Relaxed structures: PbTe

Films of PbTe with (110) faces were cut to different thicknesses. Each has the bulk's composition, and bare surfaces. The in-plane lattice was held at the bulk's, and all atoms relaxed.

The (110) surface of PbTe (Fm-3m), 6.8 Å film, relaxed in PBEsol (VASP):
6
Lattice="4.5564 0 0 0 6.4437 0 0 0 17.5463" pbc="T T F"
Te 2.278 0 6.547
Pb 2.278 3.222 6.677
Pb 0 0 8.773
Te 0 3.222 8.773
Pb 2.278 3.222 10.87
Te 2.278 0 10.999

The (110) surface of PbTe (Fm-3m), 13.6 Å film, relaxed in PBEsol (VASP):
12
Lattice="4.5564 0 0 0 6.4437 0 0 0 24.3657" pbc="T T F"
Te 2.278 0 6.351
Pb 2.278 3.222 6.767
Pb 0 0 8.401
Te 0 3.222 8.784
Te 2.278 0 10.957
Pb 2.278 3.222 11.323
Pb 0 0 13.043
Te 0 3.222 13.408
Te 2.278 0 15.582
Pb 2.278 3.222 15.965
Pb 0 0 17.599
Te 0 3.222 18.014
